Computed properties of Ir4SiGe3 (Pm)

This crystal was built from Ni4SiGe3 (Pm; itself made from NiGe by substitution) by replacing Ni by Ir.

Method
VASP relaxed the cell in r2SCAN, with PBE PAW potentials (Si, Ge_d, Ir), a 500 eV cutoff, Gaussian smearing of 0.1 eV. A copy was also relaxed with the machine-learned potential PET-OMat-S.

Computing times, on virtual CPUs of a shared Intel Xeon server
Method | k-points | One run
r2SCAN (VASP) | 7×10×6 | not given
r2SCAN (GPAW) | 7×10×6 | 4.3 min on 8 CPUs
rSCAN (VASP) | 7×10×6 | not given
PET-OMat-S | n/a | under 1 s on 1 CPU
One run is the wall time to compute the 8-atom cell from scratch, at fixed geometry with those k-points, plus any analysis of its bands, orbitals and charges, which differs between methods.

The density of states is a broadened average over interpolated bands, and can be 20% or more from the value at the Fermi level itself.

Structure
The crystal is monoclinic (Pm). Its primitive cell in POSCAR format:
Ir4SiGe3
1.0
-0.005 0 -5.5793
0 -3.4873 0
-6.2885 0 -0.0011
Si Ir Ge
1 4 3
Direct
0.688 0 0.0729
0.5039 0 0.7107
0.5034 0.5 0.284
0.9989 0 0.8013
0.993 0.5 0.2035
0.311 0.5 0.9267
0.1921 0 0.4257
0.8096 0.5 0.5752

Properties
Formation energy (eV/atom): r2SCAN gives −0.440, PET-OMat-S gives −0.406
Volume per atom (Å³): r2SCAN gives 15.29, PET-OMat-S gives 15.68
Bulk modulus (GPa): PET-OMat-S gives 182
Density of states at E_F (states/eV per atom): r2SCAN gives 0.49

It has no band gap in r2SCAN, and the states at the Fermi level are mainly Ir d.

Stability
At 0 K, PET-OMat-S finds no imaginary vibration in a supercell of 64 atoms.